Computed properties of Ti3ZrSe6Te2 (Pm)

This crystal was built from Hf3ZrSe6Te2 (Pm; itself made from HfSe2 by substitution) by replacing Hf by Ti.

We optimised the atoms and lattice with plane-wave PBE+D3(BJ) in VASP, keeping the symmetry.

Computing times, on virtual CPUs of a shared server
Method | k-points | One run
PBE+D3(BJ) (VASP) | 5×9×3 | 3 min on 4 CPUs
One run is the wall time to compute the 12-atom cell from scratch, at fixed geometry with those k-points, plus any analysis of its bands, orbitals and charges, which differs between methods.

The density of states is a broadened average over interpolated bands, and can be 20% or more from the value at the Fermi level itself.

data_Ti3ZrSe6Te2
_symmetry_space_group_name_H-M 'Pm'
_symmetry_Int_Tables_number 6
_cell_length_a 6.24
_cell_length_b 3.581
_cell_length_c 12.207
_cell_angle_alpha 90
_cell_angle_beta 90.08
_cell_angle_gamma 90
loop_
_atom_site_label
_atom_site_fract_x
_atom_site_fract_y
_atom_site_fract_z
Se1 0.6724 0 0.1242
Se2 0.6777 0 0.6332
Se3 0.3199 0 0.3692
Se4 0.1705 0.5 0.1295
Se5 0.3369 0 0.8779
Se6 0.151 0.5 0.6324
Zr1 0.4899 0.5 0.5045
Te1 0.8378 0.5 0.3523
Te2 0.8355 0.5 0.8594
Ti1 0.0118 0 0.0072
Ti2 0.0018 0 0.5053
Ti3 0.4948 0.5 0.0049

Property | PBE+D3(BJ)
Formation energy (eV/atom) | −1.055
Volume per atom (Å³) | 22.73
Density of states within 0.4 eV of E_F (states/eV per atom) | 0.35

It has no band gap in PBE+D3(BJ).